Relaxed structures: GeSi2

One point defect at a time was put into GeSi2: Ge vacancy; H interstitial. The perfect cell has 36 atoms. Its lattice was held, and the atoms relaxed.

A neutral Ge vacancy in GeSi2 (C2/m), 36-atom cell, spin-polarized, relaxed in PBEsol (GPAW):
35
Lattice="4.1172 -5.8616 4.9859 -4.1172 -5.8616 -4.9859 4.6892 0 -9.9717" pbc="T T T"
Ge 0.385 -5.862 -12.668
Si 1.717 -5.862 -10.62
Si 1.154 -7.804 -9.387
Si 1.154 -3.919 -9.387
Si 5.289 -5.862 -8.963
Si 5.284 -9.786 -8.923
Si 5.284 -1.937 -8.923
Ge 4.735 -7.799 -7.651
Ge -1.721 -5.862 -7.711
Ge 4.735 -3.925 -7.651
Ge 2.303 -7.859 -7.257
Ge 2.303 -3.865 -7.257
Si 1.753 -9.941 -6.134
Si 1.753 -1.782 -6.134
Si 1.772 -5.862 -5.967
Si -0.562 -5.862 -5.581
Si 5.892 -7.772 -5.491
Si 5.892 -3.952 -5.491
Si -1.187 -7.813 -4.397
Si -1.187 -3.91 -4.397
Si 2.934 -9.801 -4.067
Si 5.396 -5.862 -4.13
Si 2.934 -1.922 -4.067
Si 3.028 -5.862 -3.954
Ge 2.369 -7.832 -2.741
Ge 2.369 -3.891 -2.741
Ge -0.045 -7.822 -2.283
Ge -0.045 -3.901 -2.283
Si -0.608 -9.765 -0.981
Si -0.628 -5.862 -1.02
Si -0.608 -1.958 -0.981
Si 3.565 -7.803 -0.633
Si 3.565 -3.921 -0.633
Si 2.92 -5.862 0.577
Ge 4.086 -5.862 2.714

A neutral H interstitial in GeSi2 (C2/m), 36-atom cell, relaxed in PBEsol (GPAW):
37
Lattice="4.1172 -5.8616 4.9859 -4.1172 -5.8616 -4.9859 4.6892 0 -9.9717" pbc="T T T"
Ge 0.63 -5.85 -12.627
Si 1.775 -5.849 -10.52
Si 1.169 -7.815 -9.357
Si 1.173 -3.908 -9.338
Si 5.227 -9.769 -8.969
Si 5.32 -5.877 -8.898
Si 5.32 -1.938 -8.898
Ge -1.723 -5.871 -7.702
Ge 4.727 -3.908 -7.665
Ge 4.748 -7.828 -7.641
Ge 2.32 -7.816 -7.242
Ge 2.316 -3.908 -7.245
Si 1.779 -9.769 -5.959
Si 1.752 -5.855 -5.98
Si 1.752 -1.96 -5.98
Si -0.563 -5.91 -5.61
Si 5.869 -3.908 -5.562
Si 5.892 -7.828 -5.534
Si -1.369 -3.908 -4.708
Si -1.185 -7.816 -4.369
Si 5.286 -5.862 -4.371
Si 2.984 -9.769 -3.959
Si 2.97 -5.863 -3.984
Si 2.97 -1.952 -3.984
H -0.669 -3.908 -3.274
Ge 2.394 -7.806 -2.716
Ge 2.508 -3.908 -2.679
Ge -0.019 -7.818 -2.269
Ge 6.437 -5.861 -2.256
Ge 0.234 -3.908 -1.821
Si -0.637 -9.769 -1.01
Si -0.599 -5.935 -0.904
Si -0.599 -1.881 -0.904
Si 3.555 -7.767 -0.625
Si 3.593 -3.908 -0.54
Si 2.932 -5.861 0.616
Ge 4.099 -5.859 2.717
